Relaxed structures: GeTiO3

In GeTiO3, every Ge atom was replaced by Sn or Pb. Each began in the structure of GeTiO3, and the atoms and the lattice relaxed within its symmetry.

GeTiO3 (Amm2), unstable to distortion according to a learned potential, relaxed in MS2 (VASP):
{"group": "Amm2", "cell": {"a": 3.808, "b": 5.497, "c": 5.742}, "sites": [["Ge", "2a", 0, 0, 0.9089], ["O", "2a", 0, 0, 0.5801], ["O", "4e", 0.5, 0.2357, 0.8083], ["Ti", "2b", 0.5, 0, 0.5013]]}

SnTiO3 (Amm2), unstable to distortion according to a learned potential, relaxed in MS2 (VASP):
{"group": "Amm2", "cell": {"a": 3.869, "b": 5.584, "c": 5.717}, "sites": [["O", "2a", 0, 0, 0.5605], ["O", "4e", 0.5, 0.238, 0.8007], ["Sn", "2a", 0, 0, 0.946], ["Ti", "2b", 0.5, 0, 0.4992]]}

PbTiO3 (Amm2), unstable to distortion according to a learned potential, relaxed in r2SCAN (VASP):
{"group": "Amm2", "cell": {"a": 3.907, "b": 5.621, "c": 5.726}, "sites": [["O", "2a", 0, 0, 0.5486], ["O", "4e", 0.5, 0.2474, 0.793], ["Pb", "2a", 0, 0, 0.9739], ["Ti", "2b", 0.5, 0, 0.4985]]}

PbTiO3 (Amm2), unstable to distortion according to a learned potential, relaxed in MS2 (VASP):
{"group": "Amm2", "cell": {"a": 3.928, "b": 5.577, "c": 5.625}, "sites": [["O", "2a", 0, 0, 0.541], ["O", "4e", 0.5, 0.2456, 0.7862], ["Pb", "2a", 0, 0, 0.9856], ["Ti", "2b", 0.5, 0, 0.5079]]}

SnTiO3 (Amm2), held on the lattice of GeTiO3, relaxed in r2SCAN (VASP):
{"group": "Amm2", "cell": {"a": 3.769, "b": 5.537, "c": 5.831}, "sites": [["O", "2a", 0, 0, 0.5665], ["O", "4e", 0.5, 0.2401, 0.8022], ["Sn", "2a", 0, 0, 0.943], ["Ti", "2b", 0.5, 0, 0.4932]]}

SnTiO3 (Amm2), held on the lattice of GeTiO3, relaxed in MS2 (VASP):
{"group": "Amm2", "cell": {"a": 3.808, "b": 5.497, "c": 5.742}, "sites": [["O", "2a", 0, 0, 0.5624], ["O", "4e", 0.5, 0.2382, 0.7986], ["Sn", "2a", 0, 0, 0.9481], ["Ti", "2b", 0.5, 0, 0.4994]]}
